Relaxed structures: LiNbO3

Hydrostatic pressure was applied to LiNbO3. The atoms and the lattice relaxed at each pressure.

LiNbO3 (R-3c), at 3 GPa, relaxed in PBEsol (Quantum ESPRESSO):
{"group": "R-3c", "cell": {"a": 5.15, "c": 13.566}, "sites": [["Li", "6a", 0, 0, 0.25], ["Nb", "6b", 0, 0, 0], ["O", "18e", 0, 0.3762, 0.75]]}

LiNbO3 (R-3c), at 6 GPa, relaxed in PBEsol (Quantum ESPRESSO):
{"group": "R-3c", "cell": {"a": 5.122, "c": 13.486}, "sites": [["Li", "6a", 0, 0, 0.25], ["Nb", "6b", 0, 0, 0], ["O", "18e", 0, 0.3733, 0.25]]}

LiNbO3 (R-3c), at 9 GPa, relaxed in PBEsol (Quantum ESPRESSO):
{"group": "R-3c", "cell": {"a": 5.096, "c": 13.408}, "sites": [["Li", "6a", 0, 0, 0.25], ["Nb", "6b", 0, 0, 0], ["O", "18e", 0, 0.3708, 0.25]]}
